Cs2Mg2SnTe4 (C2/m)

Cs2Mg2SnTe4 was modelled from Cs2Cd2SnTe4 (C2/m) by replacing Cd by Mg.

We optimised the atoms and lattice with plane-wave r2SCAN in our DFT code, keeping the symmetry. For comparison we relaxed it with the hybrid HSE06 (our DFT code), PBEsol (our DFT code) and the machine-learned potential PET-OMAD-S.

Computing times, on virtual CPUs of a shared AMD EPYC server
Method | k-points | One run
r2SCAN (our DFT code) | 5×3×5 | 86 s on 1 CPU
PBEsol (our DFT code) | 5×3×5 | 55 s on 1 CPU
r2SCAN+SOC (our DFT code) | 5×3×5 | 86 s on 2 CPUs
MS0 (VASP) | 5×3×5 | not given
DD-RSH-CAM (VASP) | 3×2×3 | not given
HSE06 (our DFT code) | 4×2×4 | 57 s on 2 CPUs
PET-OMAD-S | n/a | under 1 s on 1 CPU
One run is the wall time to compute the 9-atom cell from scratch, at fixed geometry with those k-points, plus any analysis of its bands, orbitals and charges, which differs between methods. One run of DD-RSH-CAM (VASP) leaves out the run for its permittivity. Semilocal runs correct the energies, forces and stresses of HSE06 (our DFT code) for a coarse k-mesh, and a single run's time leaves them out.

Spin-orbit coupling is left out of the properties listed below, though the crystal holds Te. The HSE06 k-mesh is coarse, which can put its gap about 0.05 eV off.

The crystal is monoclinic (C2/m). Its primitive cell in extended XYZ format, in Å:
9
Lattice="0 4.6815 0 -2.8541 0 8.5579 8.6923 -2.3408 -0.0034" pbc="T T T"
Mg 5.653 0 0.185
Mg 0.185 2.341 8.369
Sn 0 0 0
Te 3.049 0 1.426
Te 2.79 2.341 7.128
Te 7.685 0 2
Te -1.847 2.341 6.555
Cs 0.656 0 4.625
Cs 5.183 2.341 3.93

Mg has 4 Te at 2.72 to 2.88 Å; Sn has 6 Te at 3.24 to 3.37 Å.

Property | Method and value
Band gap (eV) | r2SCAN gives 1.47, HSE06 gives 1.74, PBEsol gives 1.26
Formation energy (eV/atom) | r2SCAN gives −1.016, HSE06 gives −0.971, PBEsol gives −0.850, PET-OMAD-S gives −0.855
Volume per atom (Å³) | r2SCAN gives 38.69, HSE06 gives 38.61, PBEsol gives 36.81, PET-OMAD-S gives 36.70
Mean static permittivity | PBEsol gives 21.1
Bulk modulus (GPa) | HSE06 gives 19, PBEsol gives 21, PET-OMAD-S gives 20
Harmonic-mean electron mass (m_e) | r2SCAN gives 0.445, HSE06 gives 0.426

In r2SCAN the gap is indirect; the valence edge is mainly Te p.

At 0 K, r2SCAN finds a vibration that is very soft or unstable, though PBEsol finds no imaginary vibration at the zone centre.